Relaxed structures: InAl2P3

In InAl2P3, one Al atom in 8 (site 2 of 2) was replaced by Si, Ge or Pb. All runs used one cell of 24 atoms, in which the atoms and the lattice relaxed.

Si substituting for Al (site 2 of 2) in InAl2P3 (P3m1), 1 in 8, spin-polarized, relaxed in PBEsol (GPAW):
{"group": "P3m1", "cell": {"a": 7.925, "c": 9.622}, "sites": [["Al", "1c", "2/3", "1/3", 0.3373], ["Al", "3d", 0.0021, 0.501, 0.6598], ["Al", "3d", 0.1671, 0.3342, 0.3443], ["In", "1b", "1/3", "2/3", 0.0024], ["In", "3d", 0.3307, 0.1653, 0.9965], ["P", "1a", 0, 0, 0.4248], ["P", "1b", "1/3", "2/3", 0.7381], ["P", "1c", "2/3", "1/3", 0.0918], ["P", "3d", 0.1655, 0.3311, 0.1], ["P", "3d", 0.3268, 0.1634, 0.732], ["P", "3d", 0.5006, 0.0012, 0.4151], ["Si", "1a", 0, 0, 0.6625]]}

Ge substituting for Al (site 2 of 2) in InAl2P3 (P3m1), 1 in 8, spin-polarized, relaxed in PBEsol (GPAW):
{"group": "P3m1", "cell": {"a": 7.956, "c": 9.66}, "sites": [["Al", "1c", "2/3", "1/3", 0.3405], ["Al", "3d", 0.0019, 0.501, 0.6596], ["Al", "3d", 0.167, 0.334, 0.3415], ["Ge", "1a", 0, 0, 0.6647], ["In", "1b", "1/3", "2/3", 0.0001], ["In", "3d", 0.3338, 0.1669, 0.9984], ["P", "1a", 0, 0, 0.417], ["P", "1b", "1/3", "2/3", 0.737], ["P", "1c", "2/3", "1/3", 0.0972], ["P", "3d", 0.0001, 0.5, 0.415], ["P", "3d", 0.166, 0.332, 0.0978], ["P", "3d", 0.3399, 0.17, 0.7355]]}

Pb substituting for Al (site 2 of 2) in InAl2P3 (P3m1), 1 in 8, spin-polarized, relaxed in PBEsol (GPAW):
{"group": "P3m1", "cell": {"a": 8.022, "c": 9.782}, "sites": [["Al", "1c", "2/3", "1/3", 0.3468], ["Al", "3d", 0.0012, 0.5006, 0.6597], ["Al", "3d", 0.1686, 0.3371, 0.335], ["In", "1b", "1/3", "2/3", 0.992], ["In", "3d", 0.3382, 0.1691, 0.0049], ["P", "1a", 0, 0, 0.39], ["P", "1b", "1/3", "2/3", 0.7328], ["P", "1c", "2/3", "1/3", 0.1077], ["P", "3d", 0.0015, 0.5008, 0.4163], ["P", "3d", 0.1684, 0.3368, 0.0935], ["P", "3d", 0.3665, 0.1832, 0.7462], ["Pb", "1a", 0, 0, 0.664]]}
